Relaxed structures: Cs2Zn3S4

One point defect at a time was put into Cs2Zn3S4: S vacancy; Zn vacancy (site 1 of 2); Cs vacancy. The perfect cell has 36 atoms. Its lattice was held, and the atoms relaxed.

Cs2Zn3S4 (Ibam), relaxed in r2SCAN:
{"group": "Ibam", "cell": {"a": 5.831, "b": 11.346, "c": 14.009}, "sites": [["Cs", "8j", 0.2343, 0.3793, 0], ["S", "16k", 0.2203, 0.1334, 0.1576], ["Zn", "4a", 0, 0, 0.25], ["Zn", "8g", 0, 0.2744, 0.25]]}

Cs2Zn3S4 (Ibam), relaxed in PBEsol:
{"group": "Ibam", "cell": {"a": 5.768, "b": 11.248, "c": 13.723}, "sites": [["Cs", "8j", 0.2342, 0.3792, 0.5], ["S", "16k", 0.2204, 0.1332, 0.3446], ["Zn", "4a", 0, 0, 0.25], ["Zn", "8g", 0, 0.2739, 0.25]]}

A neutral S vacancy in Cs2Zn3S4 (Ibam), 36-atom cell, relaxed in r2SCAN:
35
Lattice="-2.9153 5.673 -7.0047 2.9153 -5.673 -7.0047 -11.6612 0 0" pbc="T T T"
S -4.719 -1.636 -11.8
S -1.252 1.507 -11.78
S -7.076 1.563 -11.787
S -10.276 -1.618 -11.739
Zn -8.615 -2.795 -10.483
Zn -3.019 -2.601 -10.53
Zn -11.621 -0.048 -10.504
Zn -5.866 -0.031 -10.487
Zn -8.72 2.578 -10.493
Zn -2.874 2.658 -10.528
S -1.342 -1.534 -9.262
S -4.511 1.545 -9.275
S -10.362 1.51 -9.201
S -7.164 -1.458 -9.133
Cs -10.097 -1.39 -7.052
Cs -1.593 1.376 -7.062
Cs -7.19 -4.299 -6.955
Cs -1.386 -4.293 -6.963
Cs -4.291 -1.383 -7.049
Cs -7.309 1.377 -7.049
Cs -10.311 4.326 -7.004
Cs -4.44 4.308 -6.983
S -7.104 -1.52 -4.813
S -1.182 -1.365 -4.769
S -4.557 1.511 -4.79
Zn -8.717 -2.561 -3.505
Zn -2.857 -2.478 -3.522
Zn -5.856 0.004 -3.506
Zn -11.478 0.25 -3.484
Zn -9.055 2.404 -3.528
Zn -2.913 2.528 -3.474
S -7.243 1.48 -2.272
S -4.531 -1.486 -2.214
S -10.317 -1.427 -2.243
S -1.341 1.49 -2.102

A neutral S vacancy in Cs2Zn3S4 (Ibam), 36-atom cell, relaxed in PBEsol:
35
Lattice="-2.884 5.624 -6.8615 2.884 -5.624 -6.8615 -11.5362 0 0" pbc="T T T"
S -4.687 -1.642 -11.585
S -1.238 1.491 -11.568
S -6.993 1.551 -11.572
S -10.172 -1.6 -11.53
Zn -2.992 -2.589 -10.318
Zn -11.502 -0.049 -10.289
Zn -5.801 -0.036 -10.275
Zn -8.625 2.561 -10.277
Zn -2.839 2.646 -10.313
Zn -8.549 -2.745 -10.249
S -4.46 1.526 -9.063
S -1.335 -1.523 -9.046
S -10.25 1.491 -8.984
S -7.088 -1.449 -8.917
Cs -9.988 -1.381 -6.904
Cs -4.246 -1.376 -6.911
Cs -7.224 1.362 -6.914
Cs -1.579 1.364 -6.921
Cs -10.203 4.291 -6.865
Cs -7.112 -4.26 -6.812
Cs -1.368 -4.254 -6.814
Cs -4.389 4.268 -6.85
S -7.025 -1.508 -4.746
S -1.157 -1.334 -4.692
S -4.508 1.494 -4.724
Zn -2.818 -2.451 -3.454
Zn -8.977 2.355 -3.465
Zn -8.621 -2.543 -3.432
Zn -5.793 0.002 -3.435
Zn -11.318 0.275 -3.424
Zn -2.887 2.505 -3.4
S -10.202 -1.407 -2.168
S -7.174 1.458 -2.2
S -4.478 -1.47 -2.139
S -1.327 1.477 -2.028

A neutral Zn vacancy (site 1 of 2) in Cs2Zn3S4 (Ibam), 36-atom cell, spin-polarized, relaxed in r2SCAN:
{"group": "C2", "cell": {"a": 12.756, "b": 14.009, "c": 11.661, "beta": 117.2}, "sites": [["Cs", "4c", 0.1192, 0.9943, 0.1895], ["Cs", "4c", 0.1196, 0.5043, 0.9286], ["Cs", "4c", 0.1204, 0.4996, 0.4287], ["Cs", "4c", 0.1215, 0.002, 0.6934], ["S", "4c", 0.1299, 0.663, 0.1833], ["S", "4c", 0.1306, 0.3427, 0.1768], ["S", "4c", 0.1311, 0.1579, 0.4539], ["S", "4c", 0.1312, 0.8377, 0.9465], ["S", "4c", 0.1343, 0.8436, 0.4595], ["S", "4c", 0.1348, 0.1577, 0.9558], ["S", "4c", 0.1348, 0.3414, 0.6797], ["S", "4c", 0.135, 0.6562, 0.6752], ["Zn", "2a", 0, 0.2486, 0], ["Zn", "2b", 0, 0.2512, 0.5], ["Zn", "2b", 0, 0.7498, 0.5], ["Zn", "4c", 0.2245, 0.25, 0.362], ["Zn", "4c", 0.2276, 0.7509, 0.3672], ["Zn", "4c", 0.2281, 0.749, 0.8604], ["Zn", "4c", 0.2407, 0.25, 0.8708]]}

A neutral Zn vacancy (site 1 of 2) in Cs2Zn3S4 (Ibam), 36-atom cell, spin-polarized, relaxed in PBEsol:
{"group": "C2", "cell": {"a": 12.641, "b": 13.723, "c": 11.536, "beta": 117.15}, "sites": [["Cs", "4c", 0.1192, 0.9933, 0.1891], ["Cs", "4c", 0.1197, 0.5054, 0.929], ["Cs", "4c", 0.1208, 0.5, 0.4285], ["Cs", "4c", 0.1217, 0.0014, 0.6942], ["S", "4c", 0.1296, 0.3452, 0.1772], ["S", "4c", 0.13, 0.155, 0.4526], ["S", "4c", 0.1317, 0.66, 0.1827], ["S", "4c", 0.1333, 0.8411, 0.9488], ["S", "4c", 0.1336, 0.156, 0.9553], ["S", "4c", 0.1337, 0.3435, 0.6787], ["S", "4c", 0.1344, 0.8449, 0.4591], ["S", "4c", 0.1352, 0.6547, 0.6759], ["Zn", "2a", 0, 0.2491, 0], ["Zn", "2b", 0, 0.2507, 0.5], ["Zn", "2b", 0, 0.7496, 0.5], ["Zn", "4c", 0.2244, 0.2498, 0.362], ["Zn", "4c", 0.2284, 0.7497, 0.3671], ["Zn", "4c", 0.229, 0.7502, 0.8613], ["Zn", "4c", 0.2394, 0.2502, 0.8701]]}

A neutral Cs vacancy in Cs2Zn3S4 (Ibam), 36-atom cell, relaxed in r2SCAN:
35
Lattice="-2.9153 5.673 -7.0047 2.9153 -5.673 -7.0047 -11.6612 0 0" pbc="T T T"
S -10.413 -1.541 -11.763
S -4.538 -1.486 -11.758
S -7.114 1.539 -11.777
S -1.275 1.494 -11.793
Zn -8.727 -2.551 -10.541
Zn -2.913 -2.531 -10.486
Zn -5.869 0.004 -10.505
Zn 0.002 -0.006 -10.489
Zn -2.925 2.535 -10.532
Zn -8.75 2.583 -10.503
S -7.128 -1.515 -9.202
S -1.275 -1.521 -9.18
S -10.37 1.511 -9.233
S -4.566 1.532 -9.222
Cs -6.929 -4.548 -7.005
Cs -1.518 -4.414 -7.005
Cs -10.071 -1.442 -7.005
Cs -4.286 -1.297 -7.005
Cs -7.539 1.514 -7.005
Cs -1.408 1.476 -7.005
Cs -4.469 4.318 -7.005
S -7.128 -1.515 -4.807
S -1.275 -1.521 -4.829
S -10.37 1.511 -4.776
S -4.566 1.532 -4.787
Zn -8.727 -2.551 -3.468
Zn -2.913 -2.531 -3.524
Zn -5.869 0.004 -3.504
Zn 0.002 -0.006 -3.521
Zn -2.925 2.535 -3.477
Zn -8.75 2.583 -3.507
S -4.538 -1.486 -2.251
S -10.413 -1.541 -2.246
S -7.114 1.539 -2.232
S -1.275 1.494 -2.216

A neutral Cs vacancy in Cs2Zn3S4 (Ibam), 36-atom cell, relaxed in PBEsol:
35
Lattice="-2.884 5.624 -6.8615 2.884 -5.624 -6.8615 -11.5362 0 0" pbc="T T T"
S -10.303 -1.525 -11.555
S -4.489 -1.473 -11.552
S -7.038 1.524 -11.568
S -1.259 1.482 -11.582
Zn -8.634 -2.536 -10.329
Zn -2.882 -2.515 -10.272
Zn -5.804 0.002 -10.292
Zn 0.003 -0.006 -10.273
Zn -2.895 2.52 -10.319
Zn -8.656 2.567 -10.287
S -7.053 -1.5 -8.986
S -1.263 -1.503 -8.962
S -10.257 1.493 -9.012
S -4.516 1.514 -9.005
Cs -6.863 -4.499 -6.862
Cs -1.494 -4.371 -6.862
Cs -9.963 -1.427 -6.862
Cs -4.241 -1.29 -6.862
Cs -7.452 1.494 -6.862
Cs -1.4 1.461 -6.862
Cs -4.424 4.279 -6.862
S -1.263 -1.503 -4.761
S -7.053 -1.5 -4.737
S -10.257 1.493 -4.711
S -4.516 1.514 -4.718
Zn -2.882 -2.515 -3.451
Zn -8.634 -2.536 -3.394
Zn -5.804 0.002 -3.431
Zn 0.003 -0.006 -3.45
Zn -2.895 2.52 -3.404
Zn -8.656 2.567 -3.436
S -10.303 -1.525 -2.168
S -4.489 -1.473 -2.171
S -7.038 1.524 -2.155
S -1.259 1.482 -2.141
